Relaxed structures: Cs2AgInCl6

In Cs2AgInCl6, every Cs atom was replaced by K or Rb. Each began in the structure of Cs2AgInCl6, and the atoms and the lattice relaxed within its symmetry.

Cs2AgInCl6 (Fm-3m), relaxed in revPBE+D3(BJ) (CP2K):
{"group": "Fm-3m", "cell": {"a": 10.585}, "sites": [["Ag", "4b", 0, 0, 0.5], ["Cl", "24e", 0, 0, 0.2422], ["Cs", "8c", 0.25, 0.25, 0.25], ["In", "4a", 0, 0, 0]]}

K2AgInCl6 (Fm-3m), unstable to distortion according to a learned potential, relaxed in revPBE+D3(BJ) (CP2K):
{"group": "Fm-3m", "cell": {"a": 10.375}, "sites": [["Ag", "4b", 0, 0, 0.5], ["Cl", "24e", 0, 0, 0.2443], ["In", "4a", 0, 0, 0], ["K", "8c", 0.25, 0.25, 0.25]]}

Rb2AgInCl6 (Fm-3m), unstable to distortion according to a learned potential, relaxed in revPBE+D3(BJ) (CP2K):
{"group": "Fm-3m", "cell": {"a": 10.453}, "sites": [["Ag", "4b", 0, 0, 0.5], ["Cl", "24e", 0, 0, 0.2436], ["In", "4a", 0, 0, 0], ["Rb", "8c", 0.25, 0.25, 0.25]]}

Rb2AgInCl6 (Fm-3m), held on the lattice of Cs2AgInCl6, relaxed in revPBE+D3(BJ) (CP2K):
{"group": "Fm-3m", "cell": {"a": 10.587}, "sites": [["Ag", "4b", 0, 0, 0.5], ["Cl", "24e", 0, 0, 0.2422], ["In", "4a", 0, 0, 0], ["Rb", "8c", 0.25, 0.25, 0.25]]}
